Relaxed structures: Pb3SnTeSSe2

In Pb3SnTeSSe2, every Sn atom was replaced by Mg or Ge. Each began in the structure of Pb3SnTeSSe2, and the atoms and the lattice relaxed within its symmetry.

Pb3MgTeSSe2 (C2/m), unstable to distortion according to a learned potential, relaxed in PBEsol (VASP):
{"group": "C2/m", "cell": {"a": 27.933, "b": 4.239, "c": 7.326, "beta": 95.07}, "sites": [["Mg", "2a", 0, 0, 0], ["Mg", "2d", 0, 0.5, 0.5], ["Pb", "4i", 0.1166, 0.5, 0.8496], ["Pb", "4i", 0.1252, 0, 0.3919], ["Pb", "4i", 0.2464, 0.5, 0.2373], ["S", "4i", 0.0517, 0, 0.6807], ["Se", "4i", 0.1816, 0, 0.0555], ["Se", "4i", 0.1893, 0.5, 0.5681], ["Te", "4i", 0.0547, 0.5, 0.1888]]}

Pb3GeTeSSe2 (C2/m), unstable to distortion according to a learned potential, relaxed in PBEsol (VASP):
{"group": "C2/m", "cell": {"a": 28.199, "b": 4.237, "c": 7.274, "beta": 95.37}, "sites": [["Ge", "2a", 0, 0, 0], ["Ge", "2d", 0, 0.5, 0.5], ["Pb", "4i", 0.1162, 0.5, 0.848], ["Pb", "4i", 0.1254, 0, 0.3917], ["Pb", "4i", 0.2464, 0.5, 0.2372], ["S", "4i", 0.0506, 0, 0.6845], ["Se", "4i", 0.1801, 0, 0.0553], ["Se", "4i", 0.1907, 0.5, 0.5673], ["Te", "4i", 0.0571, 0.5, 0.1873]]}

Pb3GeTeSSe2 (C2/m), held on the lattice of Pb3SnTeSSe2, relaxed in r2SCAN (VASP):
{"group": "C2/m", "cell": {"a": 28.78, "b": 4.372, "c": 7.533, "beta": 95.31}, "sites": [["Ge", "2a", 0, 0, 0], ["Ge", "2d", 0, 0.5, 0.5], ["Pb", "4i", 0.1152, 0.5, 0.8479], ["Pb", "4i", 0.1272, 0, 0.3812], ["Pb", "4i", 0.2459, 0.5, 0.2414], ["S", "4i", 0.0524, 0, 0.6882], ["Se", "4i", 0.1823, 0, 0.0589], ["Se", "4i", 0.1894, 0.5, 0.5641], ["Te", "4i", 0.0569, 0.5, 0.1871]]}

Pb3GeTeSSe2 (C2/m), held on the lattice of Pb3SnTeSSe2, relaxed in PBEsol (VASP):
{"group": "C2/m", "cell": {"a": 28.38, "b": 4.317, "c": 7.438, "beta": 95.28}, "sites": [["Ge", "2a", 0, 0, 0], ["Ge", "2d", 0, 0.5, 0.5], ["Pb", "4i", 0.1163, 0.5, 0.8492], ["Pb", "4i", 0.1257, 0, 0.3881], ["Pb", "4i", 0.2465, 0.5, 0.2392], ["S", "4i", 0.0519, 0, 0.6849], ["Se", "4i", 0.1817, 0, 0.0567], ["Se", "4i", 0.1895, 0.5, 0.5661], ["Te", "4i", 0.0568, 0.5, 0.1871]]}
